Crystal record: Bi5SbS4Te5 (P3m1)

The starting structure is that of Bi2Te3 (R-3m), with 4/9 of the Te replaced by S and 1/6 of the Bi replaced by Sb in one ordered arrangement.

Method
Structure relaxed by r2SCAN+D3(BJ) in our DFT code. Relaxed separately: rVV10 (our DFT code) and the machine-learned potential PET-OMat-S+D3(BJ).

Computing times, on virtual CPUs of a shared AMD EPYC server
Method | k-points | One run
r2SCAN+D3(BJ) (our DFT code) | 7×7×1 | 94 s on 1 CPU
r2SCAN+D3(BJ) (VASP) | 7×7×1 | not given
rVV10 (our DFT code) | 7×7×1 | 64 s on 1 CPU
MS1 (VASP) | 7×7×1 | not given
r2SCAN+D3(BJ)-ATM (our DFT code) | 7×7×1 | 62 s on 2 CPUs
HSE06+D3(BJ) (our DFT code) | 3×3×1 | 63 s on 2 CPUs
HSE06+D3(BJ) (VASP) | 3×3×1 | not given
PET-OMat-S+D3(BJ) | n/a | under 1 s on 1 CPU
One run is the wall time to compute the 15-atom cell from scratch, at fixed geometry with those k-points, plus any analysis of its bands, orbitals and charges, which differs between methods. Semilocal runs correct the energies, forces and stresses of HSE06+D3(BJ) (our DFT code) and HSE06+D3(BJ) (VASP) for a coarse k-mesh, and a single run's time leaves them out.

The formation energy's elemental references include the S8 molecule.

Properties
Formation energy (eV/atom): r2SCAN+D3(BJ) gives −0.313, rVV10 gives −0.298, PET-OMat-S+D3(BJ) gives −0.295
Bulk modulus (GPa): rVV10 gives 37, PET-OMat-S+D3(BJ) gives 39
Shear modulus (GPa): rVV10 gives 20, PET-OMat-S+D3(BJ) gives 18

Stability
At 0 K, rVV10 finds no imaginary vibration at the zone centre.

Structure
Trigonal, P3m1 (No. 156), with a = 4.211 Å, c = 29.689 Å
S 1a (0, 0, 0.2210), 1b (1/3, 2/3, 0.4530), 1b (1/3, 2/3, 0.6678), 1b (1/3, 2/3, 0.8777)
Sb 1c (2/3, 1/3, 0.7239)
Te 1a (0, 0, 0.7814), 1a (0, 0, 0.9928), 1c (2/3, 1/3, 0.1254), 1c (2/3, 1/3, 0.3367), 1c (2/3, 1/3, 0.5491)
Bi 1a (0, 0, 0.6096), 1a (0, 0, 0.4090), 1c (2/3, 1/3, 0.9219), 1b (1/3, 2/3, 0.2655), 1b (1/3, 2/3, 0.0651)

Sb has 3 S at 2.95 and 3 Te at 2.97 Å.